Computed properties of TaMoC2 (C2/m)

This crystal was built from TaNbC2 (C2/m; itself made from TaC by substitution) by replacing Nb by Mo.

PBE: plane-wave DFT (Quantum ESPRESSO), gave the structure
PET-MAD-S 1.6: machine-learned potential, relaxed for itself

Computing times, on virtual CPUs of a shared server
Method | k-points | One run
PBE (Quantum ESPRESSO) | 10×10×4 | 3.2 min on 16 CPUs
PET-MAD-S 1.6 | n/a | under 1 s on 1 CPU
One run is the wall time to compute the 12-atom cell from scratch, at fixed geometry with those k-points, plus any analysis of its bands, orbitals and charges, which differs between methods.

A machine-learned potential finds that this structure, once disturbed, distorts and gains at least 13 meV per atom. The density of states is a broadened average over interpolated bands, and can be 20% or more from the value at the Fermi level itself. In a related crystal, the density of states within 0.4 eV of E_F still moved on a denser k-mesh. The formation energy's elemental references include diamond-cubic C.

The crystal is monoclinic (C2/m). Its primitive cell in fractional coordinates:
a, b, c = 5.427, 5.427, 8.83 Å; α, β, γ = 113.65°, 113.65°, 33.46°
C 0.6674 0.6674 0.584
C 0.3326 0.3326 0.416
C 0.0016 0.0016 0.2489
C 0.6686 0.6686 0.0813
C 0.3314 0.3314 0.9187
C 0.9984 0.9984 0.7511
Mo 0.6534 0.6534 0.8352
Mo 0.3466 0.3466 0.1648
Mo 0 0 0
Ta 0.3326 0.3326 0.6747
Ta 0 0 0.5
Ta 0.6674 0.6674 0.3253

At 0 K, PET-MAD-S 1.6 finds it unstable, with imaginary vibration at the zone centre (down to 83i cm⁻¹).

Method | Formation energy (eV/atom) | Volume per atom (Å³) | Bulk modulus (GPa) | Density of states within 0.4 eV of E_F (states/eV per atom)
PBE | −0.282 | 10.85 | n/a | 0.44
PET-MAD-S 1.6 | −0.329 | 10.78 | 270 | n/a

It has no band gap in PBE, and the states at the Fermi level are mainly Mo d and Ta d.